Cu2AuIn (F-43m)

Cu2AuIn was derived from Cu2NiSn (F-43m; itself made from Cu3Sn by substitution) by replacing Ni by Au, then replacing Sn by In.

How was it computed?
PBEsol: plane-wave DFT (VASP), gave the structure
PET-MAD-S 1.6: machine-learned potential, relaxed for itself
PBE: plane-wave DFT (Quantum ESPRESSO), relaxed for itself

Computing times, on virtual CPUs of a shared server
Method | k-points | One run
PBEsol (VASP) | 9×9×9 | not given
PBE (Quantum ESPRESSO) | 9×9×9 | 2.1 min on 2 CPUs
SCAN (GPAW) | 9×9×9 | not given
PET-MAD-S 1.6 | n/a | under 1 s on 1 CPU
One run is the wall time to compute the 4-atom cell from scratch, at fixed geometry with those k-points, plus any analysis of its bands, orbitals and charges, which differs between methods.

A machine-learned potential finds that this structure, once disturbed, distorts and gains at least 25 meV per atom. The density of states is a broadened average over interpolated bands, and can be 20% or more from the value at the Fermi level itself. The Fermi velocity is from interpolated bands, which at times puts it 10 to 20% too low.

Where are the atoms?
{"space_group": "F-43m (No. 216)", "abc_angstrom": [6.258, 6.258, 6.258], "angles": [90, 90, 90], "sites": [["Au", "4d", 0.25, 0.25, 0.75], ["Cu", "4b", 0, 0, 0.5], ["Cu", "4c", 0.25, 0.25, 0.25], ["In", "4a", 0, 0, 0]]}

What does the calculation predict?
Property | PBEsol | PET-MAD-S 1.6 | PBE
Formation energy (eV/atom) | −0.020 | −0.014 | n/a
Volume per atom (Å³) | 15.32 | 15.57 | 16.10
Density of states at E_F (states/eV per atom) | 0.27 | n/a | 0.28
Highest phonon at Γ (cm⁻¹) | 167 | 160 | n/a
Mean Fermi velocity (10⁵ m/s) | 12.7 | n/a | 12.6

It has no band gap in PBEsol.

What is known of its stability?
At 0 K, PBEsol finds no imaginary vibration at the zone centre, though PET-MAD-S 1.6 finds almost no stiffness against one strain.